Relaxed structures: FeCoNi2B4

Shear strain was applied to FeCoNi2B4 between [100] and [010]. The strain is the decrease of the right angle between them, in hundredths of a radian. Indices refer to the conventional cell of the ordered crystal (Pmm2). Only the atoms relaxed in the strained cells.

FeCoNi2B4 (Pmm2), spin-polarized, relaxed in PBE (VASP):
{"group": "Pmm2", "cell": {"a": 2.919, "b": 2.991, "c": 7.324}, "sites": [["B", "1a", 0, 0, 0.5649], ["B", "1b", 0, 0.5, 0.4247], ["B", "1c", 0.5, 0, 0.0755], ["B", "1d", 0.5, 0.5, 0.937], ["Co", "1b", 0, 0.5, 0.1375], ["Fe", "1c", 0.5, 0, 0.3589], ["Ni", "1a", 0, 0, 0.853], ["Ni", "1d", 0.5, 0.5, 0.6485]]}

FeCoNi2B4 (Pmm2), +1.5% shear strain between [100] and [010], spin-polarized, relaxed in PBE (VASP):
{"group": "P2", "cell": {"a": 2.919, "b": 7.324, "c": 2.991, "beta": 90.86}, "sites": [["B", "1a", 0, 0.5649, 0], ["B", "1b", 0, 0.4247, 0.5], ["B", "1c", 0.5, 0.0755, 0], ["B", "1d", 0.5, 0.937, 0.5], ["Co", "1b", 0, 0.1375, 0.5], ["Fe", "1c", 0.5, 0.3589, 0], ["Ni", "1a", 0, 0.8531, 0], ["Ni", "1d", 0.5, 0.6485, 0.5]]}

FeCoNi2B4 (Pmm2), +3% shear strain between [100] and [010], spin-polarized, relaxed in PBE (VASP):
{"group": "P2", "cell": {"a": 2.92, "b": 7.324, "c": 2.992, "beta": 91.72}, "sites": [["B", "1a", 0, 0.5648, 0], ["B", "1b", 0, 0.4248, 0.5], ["B", "1c", 0.5, 0.0754, 0], ["B", "1d", 0.5, 0.937, 0.5], ["Co", "1b", 0, 0.1375, 0.5], ["Fe", "1c", 0.5, 0.3589, 0], ["Ni", "1a", 0, 0.8531, 0], ["Ni", "1d", 0.5, 0.6484, 0.5]]}

FeCoNi2B4 (Pmm2), +4.5% shear strain between [100] and [010], spin-polarized, relaxed in PBE (VASP):
{"group": "P2", "cell": {"a": 2.92, "b": 7.324, "c": 2.992, "beta": 92.58}, "sites": [["B", "1a", 0, 0.5647, 0], ["B", "1b", 0, 0.4249, 0.5], ["B", "1c", 0.5, 0.0754, 0], ["B", "1d", 0.5, 0.9371, 0.5], ["Co", "1b", 0, 0.1375, 0.5], ["Fe", "1c", 0.5, 0.3589, 0], ["Ni", "1a", 0, 0.8531, 0], ["Ni", "1d", 0.5, 0.6484, 0.5]]}
